Relaxed structures: Zr2Fe

One point defect at a time was put into Zr2Fe: Fe vacancy; Fe-on-Zr antisite; Fe interstitial. The perfect cell has 24 atoms. Its lattice was held, and the atoms relaxed.

A neutral Fe vacancy in Zr2Fe (I4/mcm), 24-atom cell, relaxed in PBEsol (VASP):
{"group": "I422", "cell": {"a": 8.735, "c": 11.299}, "sites": [["Fe", "2b", 0, 0, 0.5], ["Fe", "4c", 0, 0.5, 0], ["Fe", "4d", 0, 0.5, 0.25], ["Fe", "4e", 0, 0, 0.2473], ["Zr", "16k", 0.0719, 0.2528, 0.8731], ["Zr", "16k", 0.0727, 0.2499, 0.3755]]}

A neutral Fe-on-Zr antisite in Zr2Fe (I4/mcm), 24-atom cell, spin-polarized, relaxed in PBEsol (VASP):
{"group": "Imm2", "cell": {"a": 8.735, "b": 11.299, "c": 8.735}, "sites": [["Fe", "2a", 0, 0, 0.6902], ["Fe", "8e", 0.2436, 0.1208, 0.7467], ["Fe", "8e", 0.2491, 0.125, 0.2508], ["Zr", "2a", 0, 0, 0.3464], ["Zr", "2b", 0, 0.5, 0.3219], ["Zr", "2b", 0, 0.5, 0.6822], ["Zr", "4c", 0.1754, 0, 0.0004], ["Zr", "4c", 0.183, 0.5, 0.0051], ["Zr", "4d", 0, 0.2407, 0.8132], ["Zr", "4d", 0, 0.2481, 0.1765], ["Zr", "8e", 0.1806, 0.2523, 0.4947]]}

A neutral Fe interstitial in Zr2Fe (I4/mcm), 24-atom cell, relaxed in PBEsol (VASP):
{"group": "I-4m2", "cell": {"a": 8.735, "c": 11.299}, "sites": [["Fe", "2a", 0, 0, 0], ["Fe", "8g", 0.2434, 0.2434, 0], ["Fe", "8h", 0.2441, 0.2559, 0.25], ["Zr", "8i", 0, 0.1799, 0.3774], ["Zr", "8i", 0, 0.1892, 0.8512], ["Zr", "8i", 0, 0.3142, 0.1208], ["Zr", "8i", 0, 0.3227, 0.6168]]}
